Computed properties of Zn2BiBr (R-3m)

This crystal was built from Zn2AsBr (R-3m; itself made from SnTe by substitution) by replacing As by Bi.

VASP relaxed the cell in r2SCAN, with PBE PAW potentials (Zn, Br, Bi_d), a 450 eV cutoff, Gaussian smearing of 0.1 eV. A copy was also relaxed with PBE (VASP) and the machine-learned potential MACE-MPA-0.

Computing times, on virtual CPUs of a shared server
Method | k-points | One run
r2SCAN (VASP) | 10×10×10 | not given
r2SCAN (GPAW) | 10×10×10 | 15 min on 8 CPUs
PBE (VASP) | 10×10×10 | not given
rSCAN (GPAW) | 10×10×10 | 42 min on 2 CPUs
MACE-MPA-0 | n/a | under 1 s on 1 CPU
One run is the wall time to compute the 4-atom cell from scratch, at fixed geometry with those k-points, plus any analysis of its bands, orbitals and charges, which differs between methods.

A machine-learned potential finds that this structure, once disturbed, distorts and gains at least 123 meV per atom. The density of states is a broadened average over interpolated bands, and can be 20% or more from the value at the Fermi level itself. The formation energy's elemental references include the Br2 molecule. The Fermi velocity is from interpolated bands, which at times puts it 10 to 20% too low.

The crystal is trigonal (R-3m). Its primitive cell in POSCAR format:
Zn2BiBr
1.0
-2.0525 3.555 0
2.0525 3.555 0
-2.0525 -1.185 -6.8063
Zn Bi Br
2 1 1
Direct
0.2415 0.517 0.2754
0.7585 0.483 0.7246
0.5 0 0.5
0 0 0

Property | r2SCAN | PBE | MACE-MPA-0
Formation energy (eV/atom) | −0.122 | −0.087 | −0.144
Volume per atom (Å³) | 24.83 | 25.76 | 24.87
Density of states at E_F (states/eV per atom) | 0.27 | 0.33 | n/a
Highest phonon at Γ (cm⁻¹) | n/a | n/a | 129
Mean Fermi velocity (10⁵ m/s) | 8.5 | 7.7 | n/a

It has no band gap in r2SCAN, and the states at the Fermi level are mainly Bi p and Zn s.

At 0 K, local-orbital PBE in the program SIESTA finds almost no stiffness against one strain.